Relaxed structures: SmPd2Ga2

Biaxial strain was applied to SmPd2Ga2 in the (110) plane. Positive strain is tensile. The atoms and the rest of the lattice relaxed, so that the only stress is the imposed one.

SmPd2Ga2 (I4/mmm), -2% biaxial strain in the (110) plane, spin-polarized, relaxed in LDA (VASP):
{"group": "Fmmm", "cell": {"a": 5.623, "b": 5.932, "c": 10.603}, "sites": [["Ga", "8i", 0, 0, 0.3809], ["Pd", "8f", 0.25, 0.25, 0.25], ["Sm", "4a", 0, 0, 0]]}

SmPd2Ga2 (I4/mmm), -1% biaxial strain in the (110) plane, spin-polarized, relaxed in LDA (VASP):
{"group": "Fmmm", "cell": {"a": 5.681, "b": 5.823, "c": 10.711}, "sites": [["Ga", "8i", 0, 0, 0.3819], ["Pd", "8f", 0.25, 0.25, 0.25], ["Sm", "4a", 0, 0, 0]]}

SmPd2Ga2 (I4/mmm), +1% biaxial strain in the (110) plane, spin-polarized, relaxed in LDA (VASP):
{"group": "Fmmm", "cell": {"a": 5.686, "b": 5.796, "c": 10.928}, "sites": [["Ga", "8i", 0, 0, 0.3817], ["Pd", "8f", 0.25, 0.25, 0.25], ["Sm", "4a", 0, 0, 0]]}

SmPd2Ga2 (I4/mmm), +2% biaxial strain in the (110) plane, spin-polarized, relaxed in LDA (VASP):
{"group": "Fmmm", "cell": {"a": 5.651, "b": 5.853, "c": 11.036}, "sites": [["Ga", "8i", 0, 0, 0.3808], ["Pd", "8f", 0.25, 0.25, 0.25], ["Sm", "4a", 0, 0, 0]]}

SmPd2Ga2 (I4/mmm), +2% biaxial strain in the (110) plane, other dimensions held, spin-polarized, relaxed in LDA (VASP):
{"group": "Fmmm", "cell": {"a": 5.738, "b": 5.853, "c": 11.036}, "sites": [["Ga", "8i", 0, 0, 0.38], ["Pd", "8f", 0.25, 0.25, 0.25], ["Sm", "4a", 0, 0, 0]]}
